Relaxed structures: SnGe3Te4

Biaxial strain was applied to SnGe3Te4 in the (001) plane. Positive strain is tensile. Indices refer to the conventional cell of the ordered crystal (Pm). The atoms and the rest of the lattice relaxed, so that the only stress is the imposed one.

SnGe3Te4 (Pm), -1% biaxial strain in the (001) plane, relaxed in rev-vdW-DF2 (VASP):
{"group": "Pm", "cell": {"a": 4.53, "b": 4.223, "c": 11.94, "beta": 91.27}, "sites": [["Ge", "1a", 0.3881, 0, 0.6261], ["Ge", "1b", 0.6105, 0.5, 0.3777], ["Ge", "1b", 0.9044, 0.5, 0.8708], ["Sn", "1a", 0.0693, 0, 0.1123], ["Te", "1a", 0.0266, 0, 0.3657], ["Te", "1a", 0.4921, 0, 0.859], ["Te", "1b", 0.5305, 0.5, 0.1472], ["Te", "1b", 0.9786, 0.5, 0.6413]]}

SnGe3Te4 (Pm), -2% biaxial strain in the (001) plane, relaxed in rev-vdW-DF2 (VASP):
{"group": "Pm", "cell": {"a": 4.485, "b": 4.181, "c": 11.967, "beta": 91.41}, "sites": [["Ge", "1a", 0.3906, 0, 0.6253], ["Ge", "1b", 0.6093, 0.5, 0.3799], ["Ge", "1b", 0.9097, 0.5, 0.8706], ["Sn", "1a", 0.0627, 0, 0.1098], ["Te", "1a", 0.031, 0, 0.3649], ["Te", "1a", 0.4907, 0, 0.8589], ["Te", "1b", 0.5305, 0.5, 0.1496], ["Te", "1b", 0.9755, 0.5, 0.6411]]}

SnGe3Te4 (Pm), -3% biaxial strain in the (001) plane, relaxed in rev-vdW-DF2 (VASP):
{"group": "Pm", "cell": {"a": 4.439, "b": 4.138, "c": 12.006, "beta": 91.71}, "sites": [["Ge", "1a", 0.3881, 0, 0.6242], ["Ge", "1b", 0.6123, 0.5, 0.382], ["Ge", "1b", 0.9124, 0.5, 0.8706], ["Sn", "1a", 0.0595, 0, 0.1064], ["Te", "1a", 0.0387, 0, 0.3646], ["Te", "1a", 0.4869, 0, 0.8588], ["Te", "1b", 0.5336, 0.5, 0.1521], ["Te", "1b", 0.9686, 0.5, 0.6413]]}

SnGe3Te4 (Pm), -3% biaxial strain in the (001) plane, other dimensions held, relaxed in rev-vdW-DF2 (VASP):
{"group": "Pm", "cell": {"a": 4.439, "b": 4.138, "c": 11.91, "beta": 91.05}, "sites": [["Ge", "1a", 0.4049, 0, 0.6217], ["Ge", "1b", 0.5973, 0.5, 0.3852], ["Ge", "1b", 0.9218, 0.5, 0.8719], ["Sn", "1a", 0.0497, 0, 0.1056], ["Te", "1a", 0.0228, 0, 0.3636], ["Te", "1a", 0.4968, 0, 0.8572], ["Te", "1b", 0.5219, 0.5, 0.1536], ["Te", "1b", 0.9848, 0.5, 0.6412]]}
